Crystal record: HfTa5C3Ge3 (P3m1)

This crystal was derived from SnSi5C3Ge3 (P3m1; itself made from SiGe by substitution) by replacing Sn by Pb, then replacing Si by Ta, then replacing Pb by Hf.

How was it computed?
VASP relaxed the cell in r2SCAN, with PBE PAW potentials (C, Ge_d, Hf_pv, Ta_pv), a 520 eV cutoff, Gaussian smearing of 0.1 eV. A copy was also relaxed with PBEsol (VASP) and the machine-learned potential MACE-MPA-0.

Computing times, on virtual CPUs of a shared Intel Xeon server
Method | k-points | One run
r2SCAN (VASP) | 11×11×1 | not given
r2SCAN (GPAW) | 11×11×1 | 2.8 min on 8 CPUs
PBEsol (VASP) | 11×11×1 | not given
revTPSS (VASP) | 11×11×1 | not given
MACE-MPA-0 | n/a | under 1 s on 1 CPU
One run is the wall time to compute the 12-atom cell from scratch, at fixed geometry with those k-points, plus any analysis of its bands, orbitals and charges, which differs between methods.

A machine-learned potential finds that this structure, once disturbed, distorts and gains at least 207 meV per atom. The formation energy's elemental references include diamond-cubic C. The density of states is a broadened average over interpolated bands, and can be 20% or more from the value at the Fermi level itself. The k-mesh alone can make changes of about 3% in the density of states, so its trend here is hardly resolved.

Where are the atoms?
The crystal is trigonal, P3m1 (No. 156), with a = 3.220 Å, c = 23.041 Å. Its sites are C 1a (0, 0, 0.9932), 1a (0, 0, 0.3217), 1b (1/3, 2/3, 0.8647); Ta 1b (1/3, 2/3, 0.2872), 1a (0, 0, 0.0808), 1a (0, 0, 0.4093), 1b (1/3, 2/3, 0.9559), 1a (0, 0, 0.8294); Ge 1b (1/3, 2/3, 0.1726), 1b (1/3, 2/3, 0.5025), 1a (0, 0, 0.7143); Hf 1b (1/3, 2/3, 0.6185).

What is known of its stability?
At 0 K, MACE-MPA-0 finds it unstable, with imaginary vibration at the zone centre (down to 36i cm⁻¹). In r2SCAN it is unstable against its elements.

What does the calculation predict?
Method | Formation energy (eV/atom) | Volume per atom (Å³) | Density of states within 0.4 eV of E_F (states/eV per atom)
r2SCAN | 0.109 | 17.24 | 0.52
PBEsol | 0.158 | 16.85 | 0.58
MACE-MPA-0 | 0.079 | 17.33 | n/a

It has no band gap in r2SCAN, and the states at the Fermi level are mainly Ta d.